Relaxed structures: SnSiO4

In SnSiO4, a fraction x of the Sn atoms was replaced by Zr. Every composition used one cell of 12 atoms with 2 of these sites, and the atoms and the lattice relaxed.

ZrSiO4 (Pmc21), relaxed in PBE (VASP):
{"group": "Pmc2_1", "cell": {"a": 5.99, "b": 8.289, "c": 4.251}, "sites": [["O", "2a", 0, 0.072, 0.2975], ["O", "2b", 0.5, 0.4036, 0.2599], ["O", "4c", 0.2242, 0.22, 0.7531], ["Si", "2a", 0, 0.1167, 0.6727], ["Zr", "2b", 0.5, 0.3458, 0.7637]]}
